Relaxed structures: GaS

In GaS, one S atom in 26 was replaced by Sb, Te or Bi. All runs used one cell of 52 atoms, in which the atoms and the lattice relaxed.

Sb substituting for S in GaS (R-3m), 1 in 26, relaxed in r2SCAN+D3(BJ) (our DFT code):
{"group": "R3", "cell": {"a": 13.05, "c": 23.12}, "sites": [["Ga", "3a", 0, 0, 0.7924], ["Ga", "3a", 0, 0, 0.8973], ["Ga", "9b", 0.025, 0.4352, 0.5651], ["Ga", "9b", 0.0255, 0.4368, 0.4601], ["Ga", "9b", 0.052, 0.8694, 0.2303], ["Ga", "9b", 0.054, 0.8672, 0.1246], ["Ga", "9b", 0.1039, 0.7464, 0.5663], ["Ga", "9b", 0.1065, 0.7475, 0.4613], ["Ga", "9b", 0.1761, 0.0481, 0.4624], ["Ga", "9b", 0.1781, 0.0508, 0.5675], ["S", "3a", 0, 0, 0.6141], ["S", "9b", 0.0173, 0.4294, 0.7493], ["S", "9b", 0.0249, 0.4339, 0.279], ["S", "9b", 0.0488, 0.8709, 0.4162], ["S", "9b", 0.0511, 0.8721, 0.9432], ["S", "9b", 0.0955, 0.744, 0.7492], ["S", "9b", 0.1022, 0.7421, 0.2786], ["S", "9b", 0.1781, 0.0508, 0.2751], ["S", "9b", 0.1793, 0.0496, 0.7482], ["Sb", "3a", 0, 0, 0.0665]]}

Sb substituting for S in GaS (R-3m), 1 in 26, relaxed in rVV10 (our DFT code):
{"group": "R3", "cell": {"a": 13.319, "c": 23.171}, "sites": [["Ga", "3a", 0, 0, 0.7908], ["Ga", "3a", 0, 0, 0.897], ["Ga", "9b", 0.0243, 0.4348, 0.566], ["Ga", "9b", 0.0254, 0.4367, 0.4594], ["Ga", "9b", 0.0519, 0.8694, 0.2316], ["Ga", "9b", 0.0535, 0.8684, 0.1241], ["Ga", "9b", 0.1037, 0.7467, 0.567], ["Ga", "9b", 0.1061, 0.7473, 0.4603], ["Ga", "9b", 0.1763, 0.0483, 0.4615], ["Ga", "9b", 0.1782, 0.0511, 0.5683], ["S", "3a", 0, 0, 0.6154], ["S", "9b", 0.0177, 0.4299, 0.748], ["S", "9b", 0.025, 0.434, 0.2805], ["S", "9b", 0.0489, 0.8711, 0.4147], ["S", "9b", 0.0509, 0.8722, 0.944], ["S", "9b", 0.0958, 0.7439, 0.748], ["S", "9b", 0.1023, 0.7417, 0.2804], ["S", "9b", 0.1783, 0.0509, 0.2773], ["S", "9b", 0.1797, 0.0497, 0.7466], ["Sb", "3a", 0, 0, 0.0635]]}

Sb substituting for S in GaS (R-3m), 1 in 26, relaxed in r2SCAN+D3(BJ)-ATM (our DFT code):
{"group": "R3", "cell": {"a": 13.062, "c": 23.248}, "sites": [["Ga", "3a", 0, 0, 0.1028], ["Ga", "3a", 0, 0, 0.2072], ["Ga", "9b", 0.0242, 0.587, 0.7672], ["Ga", "9b", 0.0257, 0.5859, 0.8718], ["Ga", "9b", 0.0481, 0.1761, 0.5373], ["Ga", "9b", 0.0508, 0.1781, 0.4327], ["Ga", "9b", 0.1019, 0.3584, 0.7684], ["Ga", "9b", 0.1035, 0.3589, 0.873], ["Ga", "9b", 0.1826, 0.1305, 0.7701], ["Ga", "9b", 0.1871, 0.133, 0.8753], ["S", "3a", 0, 0, 0.3864], ["S", "9b", 0.018, 0.5892, 0.5836], ["S", "9b", 0.0266, 0.5911, 0.0553], ["S", "9b", 0.0496, 0.1793, 0.2512], ["S", "9b", 0.0508, 0.178, 0.7255], ["S", "9b", 0.0959, 0.3505, 0.5836], ["S", "9b", 0.1007, 0.3582, 0.0548], ["S", "9b", 0.178, 0.1291, 0.5832], ["S", "9b", 0.1789, 0.1279, 0.0572], ["Sb", "3a", 0, 0, 0.933]]}

Sb substituting for S in GaS (R-3m), 1 in 26, relaxed in LDA (CP2K):
{"group": "R3", "cell": {"a": 12.917, "c": 22.604}, "sites": [["Ga", "3a", 0, 0, 0.4834], ["Ga", "3a", 0, 0, 0.5895], ["Ga", "9b", 0.0246, 0.4351, 0.2581], ["Ga", "9b", 0.0249, 0.4367, 0.1516], ["Ga", "9b", 0.0521, 0.8692, 0.9237], ["Ga", "9b", 0.054, 0.8674, 0.8168], ["Ga", "9b", 0.1037, 0.7466, 0.2593], ["Ga", "9b", 0.1066, 0.7477, 0.1527], ["Ga", "9b", 0.1762, 0.0481, 0.154], ["Ga", "9b", 0.1782, 0.051, 0.2605], ["S", "3a", 0, 0, 0.3087], ["S", "9b", 0.0177, 0.43, 0.4392], ["S", "9b", 0.0248, 0.4338, 0.9736], ["S", "9b", 0.0487, 0.8709, 0.106], ["S", "9b", 0.0509, 0.8723, 0.6375], ["S", "9b", 0.0955, 0.7435, 0.4392], ["S", "9b", 0.1022, 0.7418, 0.9736], ["S", "9b", 0.1781, 0.0509, 0.9702], ["S", "9b", 0.1797, 0.0494, 0.438], ["Sb", "3a", 0, 0, 0.7569]]}

Te substituting for S in GaS (R-3m), 1 in 26, relaxed in r2SCAN+D3(BJ) (our DFT code):
{"group": "R3", "cell": {"a": 12.998, "c": 23.468}, "sites": [["Ga", "3a", 0, 0, 0.3341], ["Ga", "3a", 0, 0, 0.4375], ["Ga", "9b", 0.0241, 0.5877, 0.9992], ["Ga", "9b", 0.0255, 0.5866, 0.1028], ["Ga", "9b", 0.0492, 0.177, 0.7685], ["Ga", "9b", 0.0511, 0.1788, 0.6647], ["Ga", "9b", 0.1016, 0.3579, 0.9998], ["Ga", "9b", 0.1027, 0.3586, 0.1032], ["Ga", "9b", 0.1816, 0.1298, 0.9992], ["Ga", "9b", 0.1894, 0.135, 0.1026], ["S", "3a", 0, 0, 0.6191], ["S", "9b", 0.0208, 0.5895, 0.8144], ["S", "9b", 0.0269, 0.5911, 0.2864], ["S", "9b", 0.0499, 0.1795, 0.4819], ["S", "9b", 0.0511, 0.1789, 0.9549], ["S", "9b", 0.0989, 0.3536, 0.8145], ["S", "9b", 0.1013, 0.3585, 0.2868], ["S", "9b", 0.1783, 0.1285, 0.8144], ["S", "9b", 0.18, 0.1286, 0.2891], ["Te", "3a", 0, 0, 0.1617]]}

Te substituting for S in GaS (R-3m), 1 in 26, relaxed in rVV10 (our DFT code):
{"group": "R3", "cell": {"a": 13.266, "c": 23.432}, "sites": [["Ga", "3a", 0, 0, 0.3337], ["Ga", "3a", 0, 0, 0.439], ["Ga", "9b", 0.0239, 0.5875, 0.9984], ["Ga", "9b", 0.0254, 0.5866, 0.1039], ["Ga", "9b", 0.0493, 0.1771, 0.7696], ["Ga", "9b", 0.0512, 0.1789, 0.6638], ["Ga", "9b", 0.1013, 0.3577, 0.9988], ["Ga", "9b", 0.1026, 0.3585, 0.1043], ["Ga", "9b", 0.1817, 0.1299, 0.9978], ["Ga", "9b", 0.189, 0.1348, 0.1032], ["S", "3a", 0, 0, 0.6173], ["S", "9b", 0.021, 0.5896, 0.8161], ["S", "9b", 0.0272, 0.5914, 0.2845], ["S", "9b", 0.0499, 0.1797, 0.4838], ["S", "9b", 0.0511, 0.179, 0.9528], ["S", "9b", 0.0993, 0.3537, 0.8163], ["S", "9b", 0.1013, 0.3585, 0.285], ["S", "9b", 0.1782, 0.1283, 0.8163], ["S", "9b", 0.1799, 0.1286, 0.2878], ["Te", "3a", 0, 0, 0.1636]]}

Te substituting for S in GaS (R-3m), 1 in 26, relaxed in r2SCAN+D3(BJ)-ATM (our DFT code):
{"group": "R3", "cell": {"a": 13.01, "c": 23.613}, "sites": [["Ga", "3a", 0, 0, 0.486], ["Ga", "3a", 0, 0, 0.5888], ["Ga", "9b", 0.0246, 0.4349, 0.2564], ["Ga", "9b", 0.0253, 0.4361, 0.1535], ["Ga", "9b", 0.0518, 0.8702, 0.9235], ["Ga", "9b", 0.0543, 0.8653, 0.8206], ["Ga", "9b", 0.1032, 0.7456, 0.2569], ["Ga", "9b", 0.1055, 0.7467, 0.154], ["Ga", "9b", 0.177, 0.0492, 0.1549], ["Ga", "9b", 0.1788, 0.0511, 0.2581], ["S", "3a", 0, 0, 0.3034], ["S", "9b", 0.0202, 0.4322, 0.4425], ["S", "9b", 0.0251, 0.4347, 0.9691], ["S", "9b", 0.0498, 0.8715, 0.1093], ["S", "9b", 0.0514, 0.8714, 0.6335], ["S", "9b", 0.098, 0.7439, 0.4426], ["S", "9b", 0.1024, 0.7423, 0.9693], ["S", "9b", 0.1789, 0.0511, 0.9676], ["S", "9b", 0.1794, 0.0499, 0.4418], ["Te", "3a", 0, 0, 0.7615]]}

Te substituting for S in GaS (R-3m), 1 in 26, relaxed in LDA (CP2K):
{"group": "R3", "cell": {"a": 12.865, "c": 22.944}, "sites": [["Ga", "3a", 0, 0, 0.1031], ["Ga", "3a", 0, 0, 0.2078], ["Ga", "9b", 0.0239, 0.5875, 0.7679], ["Ga", "9b", 0.0254, 0.5863, 0.8728], ["Ga", "9b", 0.0491, 0.177, 0.5385], ["Ga", "9b", 0.0512, 0.1789, 0.4333], ["Ga", "9b", 0.1014, 0.3577, 0.7684], ["Ga", "9b", 0.1026, 0.3582, 0.8733], ["Ga", "9b", 0.1819, 0.13, 0.7674], ["Ga", "9b", 0.1901, 0.1355, 0.8721], ["S", "3a", 0, 0, 0.386], ["S", "9b", 0.0209, 0.5897, 0.586], ["S", "9b", 0.0272, 0.5914, 0.053], ["S", "9b", 0.0497, 0.1796, 0.2537], ["S", "9b", 0.0511, 0.179, 0.7215], ["S", "9b", 0.0991, 0.3536, 0.5862], ["S", "9b", 0.1013, 0.3584, 0.0536], ["S", "9b", 0.1782, 0.1285, 0.5861], ["S", "9b", 0.1799, 0.1286, 0.0563], ["Te", "3a", 0, 0, 0.9325]]}

Bi substituting for S in GaS (R-3m), 1 in 26, relaxed in r2SCAN+D3(BJ) (our DFT code):
{"group": "R3", "cell": {"a": 13.062, "c": 23.206}, "sites": [["Bi", "3a", 0, 0, 0.1686], ["Ga", "3a", 0, 0, 0.3348], ["Ga", "3a", 0, 0, 0.4391], ["Ga", "9b", 0.0236, 0.5862, 0.998], ["Ga", "9b", 0.0255, 0.5851, 0.1027], ["Ga", "9b", 0.0477, 0.1756, 0.7679], ["Ga", "9b", 0.0508, 0.1779, 0.6631], ["Ga", "9b", 0.1014, 0.3579, 0.9992], ["Ga", "9b", 0.1035, 0.3587, 0.1038], ["Ga", "9b", 0.1826, 0.1307, 0.0003], ["Ga", "9b", 0.1875, 0.1332, 0.1056], ["S", "3a", 0, 0, 0.6166], ["S", "9b", 0.0176, 0.5894, 0.8141], ["S", "9b", 0.027, 0.5917, 0.2856], ["S", "9b", 0.0493, 0.1796, 0.4825], ["S", "9b", 0.0508, 0.1782, 0.9557], ["S", "9b", 0.0957, 0.3499, 0.8141], ["S", "9b", 0.1004, 0.3582, 0.2852], ["S", "9b", 0.1776, 0.1291, 0.8141], ["S", "9b", 0.1787, 0.1278, 0.2886]]}

Bi substituting for S in GaS (R-3m), 1 in 26, relaxed in rVV10 (our DFT code):
{"group": "R3", "cell": {"a": 13.334, "c": 23.249}, "sites": [["Bi", "3a", 0, 0, 0.0592], ["Ga", "3a", 0, 0, 0.7897], ["Ga", "3a", 0, 0, 0.8954], ["Ga", "9b", 0.0238, 0.4342, 0.5658], ["Ga", "9b", 0.0253, 0.4367, 0.4595], ["Ga", "9b", 0.0519, 0.8692, 0.232], ["Ga", "9b", 0.0537, 0.868, 0.1248], ["Ga", "9b", 0.1039, 0.7475, 0.5668], ["Ga", "9b", 0.1067, 0.7481, 0.4604], ["Ga", "9b", 0.1759, 0.0479, 0.462], ["Ga", "9b", 0.178, 0.0511, 0.5685], ["S", "3a", 0, 0, 0.6156], ["S", "9b", 0.017, 0.4295, 0.7488], ["S", "9b", 0.0249, 0.4337, 0.2804], ["S", "9b", 0.0485, 0.871, 0.4151], ["S", "9b", 0.0507, 0.8723, 0.9428], ["S", "9b", 0.0951, 0.7438, 0.7488], ["S", "9b", 0.1022, 0.7411, 0.2804], ["S", "9b", 0.1785, 0.0509, 0.2774], ["S", "9b", 0.1801, 0.0494, 0.7466]]}

Bi substituting for S in GaS (R-3m), 1 in 26, relaxed in r2SCAN+D3(BJ)-ATM (our DFT code):
{"group": "R3", "cell": {"a": 13.075, "c": 23.337}, "sites": [["Bi", "3a", 0, 0, 0.0625], ["Ga", "3a", 0, 0, 0.7921], ["Ga", "3a", 0, 0, 0.8959], ["Ga", "9b", 0.0247, 0.4348, 0.5647], ["Ga", "9b", 0.0255, 0.4369, 0.4606], ["Ga", "9b", 0.052, 0.8694, 0.2301], ["Ga", "9b", 0.0543, 0.8667, 0.1252], ["Ga", "9b", 0.1041, 0.7471, 0.5659], ["Ga", "9b", 0.1071, 0.7482, 0.4617], ["Ga", "9b", 0.1756, 0.0477, 0.4632], ["Ga", "9b", 0.1779, 0.0508, 0.5674], ["S", "3a", 0, 0, 0.6137], ["S", "9b", 0.0165, 0.4289, 0.7505], ["S", "9b", 0.0249, 0.4338, 0.2784], ["S", "9b", 0.0485, 0.8708, 0.4173], ["S", "9b", 0.0509, 0.8723, 0.9418], ["S", "9b", 0.0948, 0.744, 0.7505], ["S", "9b", 0.102, 0.7418, 0.2779], ["S", "9b", 0.1781, 0.0508, 0.2744], ["S", "9b", 0.1795, 0.0493, 0.7489]]}

Bi substituting for S in GaS (R-3m), 1 in 26, relaxed in LDA (CP2K):
{"group": "R3", "cell": {"a": 12.929, "c": 22.677}, "sites": [["Bi", "3a", 0, 0, 0.0616], ["Ga", "3a", 0, 0, 0.7902], ["Ga", "3a", 0, 0, 0.8959], ["Ga", "9b", 0.0242, 0.4345, 0.5655], ["Ga", "9b", 0.0246, 0.4367, 0.4594], ["Ga", "9b", 0.0521, 0.869, 0.2318], ["Ga", "9b", 0.0545, 0.8665, 0.1252], ["Ga", "9b", 0.1039, 0.7473, 0.5667], ["Ga", "9b", 0.1072, 0.7485, 0.4605], ["Ga", "9b", 0.1757, 0.0477, 0.4621], ["Ga", "9b", 0.1781, 0.051, 0.5684], ["S", "3a", 0, 0, 0.6165], ["S", "9b", 0.017, 0.4296, 0.7475], ["S", "9b", 0.0248, 0.4336, 0.2812], ["S", "9b", 0.0483, 0.8709, 0.4141], ["S", "9b", 0.0508, 0.8723, 0.944], ["S", "9b", 0.0948, 0.7433, 0.7476], ["S", "9b", 0.1022, 0.7412, 0.2813], ["S", "9b", 0.1782, 0.0508, 0.2779], ["S", "9b", 0.18, 0.049, 0.7456]]}
